Relaxed structures: Ti8C5

In Ti8C5, one C atom in 10 (site 3 of 3) was replaced by Si, S or Ge. All runs used one cell of 26 atoms, in which the atoms and the lattice relaxed.

Ti8C5 (R-3m), relaxed in r2SCAN+D3(BJ):
{"group": "R-3m", "cell": {"a": 6.091, "c": 14.758}, "sites": [["C", "3a", 0, 0, 0], ["C", "3b", 0, 0, 0.5], ["C", "9d", 0, 0.5, 0.5], ["Ti", "6c", 0, 0, 0.2447], ["Ti", "18h", 0.0087, 0.5043, 0.754]]}

Ti8C5 (R-3m), relaxed in HSE06:
{"group": "R-3m", "cell": {"a": 6.083, "c": 14.786}, "sites": [["C", "3a", 0, 0, 0], ["C", "3b", 0, 0, 0.5], ["C", "9d", 0, 0.5, 0.5], ["Ti", "6c", 0, 0, 0.2437], ["Ti", "18h", 0.0091, 0.5046, 0.7545]]}

Si substituting for C (site 3 of 3) in Ti8C5 (R-3m), 1 in 10, relaxed in r2SCAN:
{"group": "C2/m", "cell": {"a": 10.823, "b": 6.19, "c": 10.564, "beta": 109.51}, "sites": [["C", "2b", 0, 0.5, 0], ["C", "2c", 0, 0, 0.5], ["C", "2d", 0, 0.5, 0.5], ["C", "4e", 0.25, 0.25, 0], ["C", "4f", 0.25, 0.25, 0.5], ["C", "4i", 0.2455, 0.5, 0.7477], ["Si", "2a", 0, 0, 0], ["Ti", "4i", 0.1296, 0.5, 0.3862], ["Ti", "4i", 0.1306, 0.5, 0.8815], ["Ti", "4i", 0.1338, 0, 0.3813], ["Ti", "4i", 0.1416, 0, 0.8754], ["Ti", "8j", 0.1238, 0.2584, 0.6155], ["Ti", "8j", 0.1377, 0.2614, 0.128]]}

Si substituting for C (site 3 of 3) in Ti8C5 (R-3m), 1 in 10, relaxed in PBEsol:
{"group": "C2/m", "cell": {"a": 10.742, "b": 6.139, "c": 10.47, "beta": 109.55}, "sites": [["C", "2b", 0, 0.5, 0], ["C", "2c", 0, 0, 0.5], ["C", "2d", 0, 0.5, 0.5], ["C", "4e", 0.25, 0.25, 0], ["C", "4f", 0.25, 0.25, 0.5], ["C", "4i", 0.2456, 0.5, 0.748], ["Si", "2a", 0, 0, 0], ["Ti", "4i", 0.1292, 0.5, 0.3856], ["Ti", "4i", 0.1305, 0.5, 0.8814], ["Ti", "4i", 0.1334, 0, 0.3809], ["Ti", "4i", 0.1412, 0, 0.874], ["Ti", "8j", 0.1239, 0.258, 0.6157], ["Ti", "8j", 0.138, 0.2621, 0.1289]]}

Si substituting for C (site 3 of 3) in Ti8C5 (R-3m), 1 in 10, relaxed in r2SCAN+D3(BJ):
{"group": "C2/m", "cell": {"a": 10.764, "b": 6.159, "c": 10.496, "beta": 109.56}, "sites": [["C", "2b", 0, 0.5, 0], ["C", "2c", 0, 0, 0.5], ["C", "2d", 0, 0.5, 0.5], ["C", "4e", 0.25, 0.25, 0], ["C", "4f", 0.25, 0.25, 0.5], ["C", "4i", 0.2456, 0.5, 0.7477], ["Si", "2a", 0, 0, 0], ["Ti", "4i", 0.1293, 0.5, 0.3854], ["Ti", "4i", 0.1301, 0.5, 0.881], ["Ti", "4i", 0.1332, 0, 0.3806], ["Ti", "4i", 0.1409, 0, 0.8743], ["Ti", "8j", 0.1239, 0.258, 0.616], ["Ti", "8j", 0.1376, 0.2617, 0.1285]]}

Si substituting for C (site 3 of 3) in Ti8C5 (R-3m), 1 in 10, relaxed in HSE06:
{"group": "C2/m", "cell": {"a": 10.759, "b": 6.154, "c": 10.516, "beta": 109.47}, "sites": [["C", "2b", 0, 0.5, 0], ["C", "2c", 0, 0, 0.5], ["C", "2d", 0, 0.5, 0.5], ["C", "4e", 0.25, 0.25, 0], ["C", "4f", 0.25, 0.25, 0.5], ["C", "4i", 0.2455, 0.5, 0.7477], ["Si", "2a", 0, 0, 0], ["Ti", "4i", 0.1297, 0.5, 0.3868], ["Ti", "4i", 0.1305, 0.5, 0.8816], ["Ti", "4i", 0.1339, 0, 0.3817], ["Ti", "4i", 0.1419, 0, 0.8762], ["Ti", "8j", 0.1237, 0.2586, 0.6154], ["Ti", "8j", 0.1376, 0.2615, 0.1276]]}

S substituting for C (site 3 of 3) in Ti8C5 (R-3m), 1 in 10, relaxed in r2SCAN:
{"group": "C2/m", "cell": {"a": 10.752, "b": 6.166, "c": 10.556, "beta": 109.56}, "sites": [["C", "2b", 0, 0.5, 0], ["C", "2c", 0, 0, 0.5], ["C", "2d", 0, 0.5, 0.5], ["C", "4e", 0.25, 0.25, 0], ["C", "4f", 0.25, 0.25, 0.5], ["C", "4i", 0.2477, 0.5, 0.7483], ["S", "2a", 0, 0, 0], ["Ti", "4i", 0.1288, 0.5, 0.3856], ["Ti", "4i", 0.13, 0.5, 0.879], ["Ti", "4i", 0.1334, 0, 0.3822], ["Ti", "4i", 0.1393, 0, 0.8776], ["Ti", "8j", 0.124, 0.2578, 0.6163], ["Ti", "8j", 0.1359, 0.2601, 0.1258]]}

S substituting for C (site 3 of 3) in Ti8C5 (R-3m), 1 in 10, relaxed in PBEsol:
{"group": "C2/m", "cell": {"a": 10.667, "b": 6.118, "c": 10.465, "beta": 109.58}, "sites": [["C", "2b", 0, 0.5, 0], ["C", "2c", 0, 0, 0.5], ["C", "2d", 0, 0.5, 0.5], ["C", "4e", 0.25, 0.25, 0], ["C", "4f", 0.25, 0.25, 0.5], ["C", "4i", 0.2477, 0.5, 0.7484], ["S", "2a", 0, 0, 0], ["Ti", "4i", 0.1285, 0.5, 0.3847], ["Ti", "4i", 0.1299, 0.5, 0.8792], ["Ti", "4i", 0.1329, 0, 0.3819], ["Ti", "4i", 0.1386, 0, 0.8767], ["Ti", "8j", 0.1241, 0.2574, 0.6165], ["Ti", "8j", 0.1356, 0.2598, 0.1261]]}

S substituting for C (site 3 of 3) in Ti8C5 (R-3m), 1 in 10, relaxed in r2SCAN+D3(BJ):
{"group": "C2/m", "cell": {"a": 10.694, "b": 6.136, "c": 10.487, "beta": 109.57}, "sites": [["C", "2b", 0, 0.5, 0], ["C", "2c", 0, 0, 0.5], ["C", "2d", 0, 0.5, 0.5], ["C", "4e", 0.25, 0.25, 0], ["C", "4f", 0.25, 0.25, 0.5], ["C", "4i", 0.2478, 0.5, 0.7483], ["S", "2a", 0, 0, 0], ["Ti", "4i", 0.1286, 0.5, 0.3846], ["Ti", "4i", 0.1296, 0.5, 0.8787], ["Ti", "4i", 0.1328, 0, 0.3816], ["Ti", "4i", 0.1388, 0, 0.8767], ["Ti", "8j", 0.124, 0.2574, 0.6168], ["Ti", "8j", 0.1357, 0.2603, 0.1264]]}

S substituting for C (site 3 of 3) in Ti8C5 (R-3m), 1 in 10, relaxed in HSE06:
{"group": "C2/m", "cell": {"a": 10.696, "b": 6.127, "c": 10.505, "beta": 109.58}, "sites": [["C", "2b", 0, 0.5, 0], ["C", "2c", 0, 0, 0.5], ["C", "2d", 0, 0.5, 0.5], ["C", "4e", 0.25, 0.25, 0], ["C", "4f", 0.25, 0.25, 0.5], ["C", "4i", 0.2478, 0.5, 0.7484], ["S", "2a", 0, 0, 0], ["Ti", "4i", 0.129, 0.5, 0.3867], ["Ti", "4i", 0.13, 0.5, 0.8788], ["Ti", "4i", 0.1336, 0, 0.3823], ["Ti", "4i", 0.1395, 0, 0.8792], ["Ti", "8j", 0.124, 0.258, 0.6161], ["Ti", "8j", 0.1362, 0.2597, 0.1253]]}

Ge substituting for C (site 3 of 3) in Ti8C5 (R-3m), 1 in 10, relaxed in r2SCAN:
{"group": "C2/m", "cell": {"a": 10.859, "b": 6.2, "c": 10.572, "beta": 109.49}, "sites": [["C", "2b", 0, 0.5, 0], ["C", "2c", 0, 0, 0.5], ["C", "2d", 0, 0.5, 0.5], ["C", "4e", 0.25, 0.25, 0], ["C", "4f", 0.25, 0.25, 0.5], ["C", "4i", 0.2454, 0.5, 0.7475], ["Ge", "2a", 0, 0, 0], ["Ti", "4i", 0.1297, 0.5, 0.3865], ["Ti", "4i", 0.1304, 0.5, 0.8815], ["Ti", "4i", 0.1344, 0, 0.3819], ["Ti", "4i", 0.1434, 0, 0.8742], ["Ti", "8j", 0.1236, 0.2585, 0.6153], ["Ti", "8j", 0.1397, 0.2635, 0.1291]]}

Ge substituting for C (site 3 of 3) in Ti8C5 (R-3m), 1 in 10, relaxed in PBEsol:
{"group": "C2/m", "cell": {"a": 10.776, "b": 6.149, "c": 10.478, "beta": 109.52}, "sites": [["C", "2b", 0, 0.5, 0], ["C", "2c", 0, 0, 0.5], ["C", "2d", 0, 0.5, 0.5], ["C", "4e", 0.25, 0.25, 0], ["C", "4f", 0.25, 0.25, 0.5], ["C", "4i", 0.2455, 0.5, 0.7478], ["Ge", "2a", 0, 0, 0], ["Ti", "4i", 0.1293, 0.5, 0.3858], ["Ti", "4i", 0.1303, 0.5, 0.8814], ["Ti", "4i", 0.1339, 0, 0.3814], ["Ti", "4i", 0.143, 0, 0.8728], ["Ti", "8j", 0.1237, 0.2581, 0.6154], ["Ti", "8j", 0.1399, 0.2641, 0.13]]}

Ge substituting for C (site 3 of 3) in Ti8C5 (R-3m), 1 in 10, relaxed in r2SCAN+D3(BJ):
{"group": "C2/m", "cell": {"a": 10.8, "b": 6.169, "c": 10.505, "beta": 109.54}, "sites": [["C", "2b", 0, 0.5, 0], ["C", "2c", 0, 0, 0.5], ["C", "2d", 0, 0.5, 0.5], ["C", "4e", 0.25, 0.25, 0], ["C", "4f", 0.25, 0.25, 0.5], ["C", "4i", 0.2456, 0.5, 0.7476], ["Ge", "2a", 0, 0, 0], ["Ti", "4i", 0.1293, 0.5, 0.3856], ["Ti", "4i", 0.1299, 0.5, 0.881], ["Ti", "4i", 0.1337, 0, 0.3812], ["Ti", "4i", 0.1427, 0, 0.8731], ["Ti", "8j", 0.1237, 0.2581, 0.6158], ["Ti", "8j", 0.1396, 0.2638, 0.1296]]}

Ge substituting for C (site 3 of 3) in Ti8C5 (R-3m), 1 in 10, relaxed in HSE06:
{"group": "C2/m", "cell": {"a": 10.798, "b": 6.163, "c": 10.526, "beta": 109.47}, "sites": [["C", "2b", 0, 0.5, 0], ["C", "2c", 0, 0, 0.5], ["C", "2d", 0, 0.5, 0.5], ["C", "4e", 0.25, 0.25, 0], ["C", "4f", 0.25, 0.25, 0.5], ["C", "4i", 0.2455, 0.5, 0.7475], ["Ge", "2a", 0, 0, 0], ["Ti", "4i", 0.1296, 0.5, 0.3871], ["Ti", "4i", 0.1302, 0.5, 0.8815], ["Ti", "4i", 0.1344, 0, 0.3823], ["Ti", "4i", 0.1439, 0, 0.875], ["Ti", "8j", 0.1235, 0.2587, 0.6152], ["Ti", "8j", 0.1398, 0.2636, 0.1287]]}
